Relaxed structures: Mg2Pd3Zn

In Mg2Pd3Zn, every Mg atom was replaced by Ag or In. Each began in the structure of Mg2Pd3Zn, and the atoms and the lattice relaxed within its symmetry.

Mg2Pd3Zn (P4/mmm), relaxed in optB88-vdW (VASP):
{"group": "P4/mmm", "cell": {"a": 3.019, "c": 10.126}, "sites": [["Mg", "2g", 0, 0, 0.1707], ["Pd", "1c", 0.5, 0.5, 0], ["Pd", "2h", 0.5, 0.5, 0.3432], ["Zn", "1b", 0, 0, 0.5]]}

Mg2Pd3Zn (P4/mmm), relaxed in r2SCAN+rVV10 (our DFT code):
{"group": "P4/mmm", "cell": {"a": 2.981, "c": 10.061}, "sites": [["Mg", "2g", 0, 0, 0.1714], ["Pd", "1c", 0.5, 0.5, 0], ["Pd", "2h", 0.5, 0.5, 0.346], ["Zn", "1b", 0, 0, 0.5]]}

Mg2Pd3Zn (P4/mmm), relaxed in MS-B86bl (VASP):
{"group": "P4/mmm", "cell": {"a": 2.994, "c": 10.189}, "sites": [["Mg", "2g", 0, 0, 0.1718], ["Pd", "1c", 0.5, 0.5, 0], ["Pd", "2h", 0.5, 0.5, 0.347], ["Zn", "1b", 0, 0, 0.5]]}

Mg2Pd3Zn (P4/mmm), relaxed in HSE06 (our DFT code):
{"group": "P4/mmm", "cell": {"a": 2.998, "c": 10.164}, "sites": [["Mg", "2g", 0, 0, 0.1709], ["Pd", "1c", 0.5, 0.5, 0], ["Pd", "2h", 0.5, 0.5, 0.3438], ["Zn", "1b", 0, 0, 0.5]]}

Ag2Pd3Zn (P4/mmm), relaxed in PBEsol (our DFT code):
{"group": "P4/mmm", "cell": {"a": 2.889, "c": 10.737}, "sites": [["Ag", "2g", 0, 0, 0.175], ["Pd", "1c", 0.5, 0.5, 0], ["Pd", "2h", 0.5, 0.5, 0.3543], ["Zn", "1b", 0, 0, 0.5]]}

Ag2Pd3Zn (P4/mmm), relaxed in optB88-vdW (VASP):
{"group": "P4/mmm", "cell": {"a": 2.957, "c": 10.781}, "sites": [["Ag", "2g", 0, 0, 0.1746], ["Pd", "1c", 0.5, 0.5, 0], ["Pd", "2h", 0.5, 0.5, 0.3546], ["Zn", "1b", 0, 0, 0.5]]}

Ag2Pd3Zn (P4/mmm), relaxed in r2SCAN+rVV10 (our DFT code):
{"group": "P4/mmm", "cell": {"a": 2.921, "c": 10.618}, "sites": [["Ag", "2g", 0, 0, 0.1751], ["Pd", "1c", 0.5, 0.5, 0], ["Pd", "2h", 0.5, 0.5, 0.3554], ["Zn", "1b", 0, 0, 0.5]]}

Ag2Pd3Zn (P4/mmm), relaxed in HSE06 (our DFT code):
{"group": "P4/mmm", "cell": {"a": 2.993, "c": 10.435}, "sites": [["Ag", "2g", 0, 0, 0.1744], ["Pd", "1c", 0.5, 0.5, 0], ["Pd", "2h", 0.5, 0.5, 0.3559], ["Zn", "1b", 0, 0, 0.5]]}

In2Pd3Zn (P4/mmm), relaxed in optB88-vdW (VASP):
{"group": "P4/mmm", "cell": {"a": 3.205, "c": 9.795}, "sites": [["In", "2g", 0, 0, 0.1769], ["Pd", "1c", 0.5, 0.5, 0], ["Pd", "2h", 0.5, 0.5, 0.3505], ["Zn", "1b", 0, 0, 0.5]]}

In2Pd3Zn (P4/mmm), relaxed in r2SCAN+rVV10 (our DFT code):
{"group": "P4/mmm", "cell": {"a": 3.157, "c": 9.656}, "sites": [["In", "2g", 0, 0, 0.1769], ["Pd", "1c", 0.5, 0.5, 0], ["Pd", "2h", 0.5, 0.5, 0.3503], ["Zn", "1b", 0, 0, 0.5]]}

In2Pd3Zn (P4/mmm), relaxed in MS-B86bl (VASP):
{"group": "P4/mmm", "cell": {"a": 3.169, "c": 9.714}, "sites": [["In", "2g", 0, 0, 0.1771], ["Pd", "1c", 0.5, 0.5, 0], ["Pd", "2h", 0.5, 0.5, 0.3502], ["Zn", "1b", 0, 0, 0.5]]}

In2Pd3Zn (P4/mmm), relaxed in HSE06 (our DFT code):
{"group": "P4/mmm", "cell": {"a": 3.213, "c": 9.535}, "sites": [["In", "2g", 0, 0, 0.1758], ["Pd", "1c", 0.5, 0.5, 0], ["Pd", "2h", 0.5, 0.5, 0.3472], ["Zn", "1b", 0, 0, 0.5]]}

In2Pd3Zn (P4/mmm), held on the lattice of Mg2Pd3Zn, relaxed in r2SCAN (our DFT code):
{"group": "P4/mmm", "cell": {"a": 2.995, "c": 10.089}, "sites": [["In", "2g", 0, 0, 0.1769], ["Pd", "1c", 0.5, 0.5, 0], ["Pd", "2h", 0.5, 0.5, 0.3526], ["Zn", "1b", 0, 0, 0.5]]}

In2Pd3Zn (P4/mmm), held on the lattice of Mg2Pd3Zn, relaxed in PBEsol (our DFT code):
{"group": "P4/mmm", "cell": {"a": 2.97, "c": 10.125}, "sites": [["In", "2g", 0, 0, 0.1769], ["Pd", "1c", 0.5, 0.5, 0], ["Pd", "2h", 0.5, 0.5, 0.3527], ["Zn", "1b", 0, 0, 0.5]]}

In2Pd3Zn (P4/mmm), held on the lattice of Mg2Pd3Zn, relaxed in optB88-vdW (VASP):
{"group": "P4/mmm", "cell": {"a": 3.019, "c": 10.129}, "sites": [["In", "2g", 0, 0, 0.1768], ["Pd", "1c", 0.5, 0.5, 0], ["Pd", "2h", 0.5, 0.5, 0.3523], ["Zn", "1b", 0, 0, 0.5]]}

In2Pd3Zn (P4/mmm), held on the lattice of Mg2Pd3Zn, relaxed in r2SCAN+rVV10 (our DFT code):
{"group": "P4/mmm", "cell": {"a": 2.981, "c": 10.061}, "sites": [["In", "2g", 0, 0, 0.1769], ["Pd", "1c", 0.5, 0.5, 0], ["Pd", "2h", 0.5, 0.5, 0.3526], ["Zn", "1b", 0, 0, 0.5]]}

In2Pd3Zn (P4/mmm), held on the lattice of Mg2Pd3Zn, relaxed in HSE06 (our DFT code):
{"group": "P4/mmm", "cell": {"a": 2.999, "c": 10.161}, "sites": [["In", "2g", 0, 0, 0.1757], ["Pd", "1c", 0.5, 0.5, 0], ["Pd", "2h", 0.5, 0.5, 0.3506], ["Zn", "1b", 0, 0, 0.5]]}
